Relaxed structures: WMo2S6

Sheets with different numbers of (001) layers were taken from layered WMo2S6, stacked as in the bulk. Indices refer to the conventional cell of the ordered crystal (Cm). On the hexagonal axes of the simpler crystal in which Mo and W aren't told apart, (001) is of the type {0001}. Each sheet stands free in vacuum, and its atoms and in-plane lattice relaxed.

A sheet of WMo2S6 (Cm), 1 layer, relaxed in r2SCAN+D3(BJ):
9
Lattice="5.495 0 0 -2.7475 4.7588 0 0 0 16.1532" pbc="T T F"
S 0.002 0.004 6.52
S 2.743 1.586 6.52
S 0.002 3.169 6.52
Mo 3.663 0 8.076
W 0.916 1.586 8.076
Mo -1.832 3.173 8.076
S 0.002 0.004 9.633
S 2.743 1.586 9.633
S 0.002 3.169 9.633

A sheet of WMo2S6 (Cm), 1 layer, relaxed in rVV10:
9
Lattice="5.5667 0 0 -2.7833 4.8209 0 0 0 16.1532" pbc="T T F"
S 0.002 0.004 6.498
S 2.779 1.607 6.498
S 0.002 3.21 6.498
Mo 3.711 0 8.076
W 0.928 1.607 8.076
Mo -1.856 3.214 8.076
S 0.002 0.004 9.655
S 2.779 1.607 9.655
S 0.002 3.21 9.655

A sheet of WMo2S6 (Cm), 2 layers, relaxed in r2SCAN+D3(BJ):
18
Lattice="5.4945 0 0 -2.7473 4.7584 0 0 0 22.3391" pbc="T T F"
S 0.002 0.004 6.523
S 2.742 1.586 6.522
S 0.002 3.168 6.522
Mo 3.663 0 8.078
W 0.916 1.586 8.079
Mo -1.832 3.172 8.078
S 0.002 0.004 9.633
S 2.743 1.586 9.633
S 0.002 3.168 9.633
S 0.918 1.59 12.706
S 3.659 3.173 12.706
S 0.918 4.755 12.706
Mo 1.832 0 14.26
Mo -0.916 1.587 14.26
W 1.832 3.173 14.26
S 0.918 1.591 15.816
S 3.659 3.173 15.816
S 0.918 4.755 15.816

A sheet of WMo2S6 (Cm), 2 layers, relaxed in rVV10:
18
Lattice="5.5706 0 0 -2.7853 4.8243 0 0 0 22.3391" pbc="T T F"
S 0.002 0.003 6.487
S 2.781 1.608 6.487
S 0.002 3.212 6.487
W 0.928 1.608 8.066
Mo 3.713 3.216 8.065
Mo 0.928 4.824 8.065
S 0.002 0.003 9.643
S 2.781 1.608 9.643
S 0.002 3.212 9.643
S 0.931 1.612 12.696
S 3.71 3.217 12.696
S 0.931 4.821 12.696
Mo 1.857 0.001 14.273
Mo -0.928 1.609 14.273
W 1.857 3.217 14.272
S 0.931 1.613 15.851
S 3.71 3.217 15.852
S 0.931 4.821 15.852

A sheet of WMo2S6 (Cm), 4 layers, relaxed in r2SCAN+D3(BJ):
36
Lattice="5.4939 0 0 -2.747 4.7579 0 0 0 34.7109" pbc="T T F"
S 0.002 0.003 6.569
S 2.742 1.585 6.569
S 0.002 3.167 6.569
W 0.915 1.585 8.125
Mo 3.662 3.171 8.125
Mo 0.915 4.757 8.125
S 0.002 0.003 9.68
S 2.742 1.585 9.68
S 0.002 3.167 9.68
S 0.918 1.59 12.728
S 3.658 3.172 12.728
S 0.918 4.754 12.728
Mo 1.831 0 14.281
Mo -0.916 1.586 14.281
W 1.831 3.172 14.281
S 0.918 1.59 15.836
S 3.658 3.172 15.836
S 0.918 4.754 15.836
S 1.827 0 18.874
S -0.913 1.582 18.874
S 1.834 3.177 18.874
W 0 0.001 20.428
Mo 2.747 1.586 20.428
Mo 0 3.172 20.428
S 1.827 0.001 21.982
S -0.913 1.582 21.982
S 1.834 3.177 21.982
S 0.003 0.005 25.031
S 2.743 1.587 25.031
S 0.003 3.169 25.031
Mo 3.663 0.001 26.586
W 0.916 1.587 26.585
Mo -1.831 3.173 26.586
S 0.003 0.006 28.142
S 2.743 1.587 28.142
S 0.003 3.169 28.142

A sheet of WMo2S6 (Cm), 4 layers, relaxed in rVV10:
36
Lattice="5.5731 0 0 -2.7865 4.8264 0 0 0 34.7109" pbc="T T F"
S 0.002 0.003 6.511
S 2.781 1.608 6.511
S 0.002 3.212 6.511
W 0.928 1.608 8.089
Mo 3.715 3.217 8.088
Mo 0.928 4.825 8.088
S 0.002 0.003 9.667
S 2.781 1.608 9.667
S 0.002 3.213 9.667
S 0.931 1.613 12.693
S 3.711 3.217 12.692
S 0.931 4.822 12.692
Mo 1.858 0 14.269
Mo -0.929 1.609 14.269
W 1.858 3.217 14.269
S 0.931 1.613 15.847
S 3.711 3.217 15.847
S 0.931 4.822 15.847
S 1.853 0.001 18.864
S -0.926 1.605 18.864
S 1.86 3.222 18.864
W 0 0.001 20.44
Mo 2.787 1.609 20.44
Mo 0 3.218 20.44
S 1.853 0.001 22.018
S -0.926 1.605 22.018
S 1.86 3.222 22.018
S 0.003 0.005 25.045
S 2.782 1.61 25.045
S 0.003 3.215 25.045
Mo 3.716 0.001 26.622
W 0.93 1.61 26.621
Mo -1.857 3.219 26.622
S 0.003 0.006 28.2
S 2.782 1.61 28.2
S 0.003 3.215 28.2
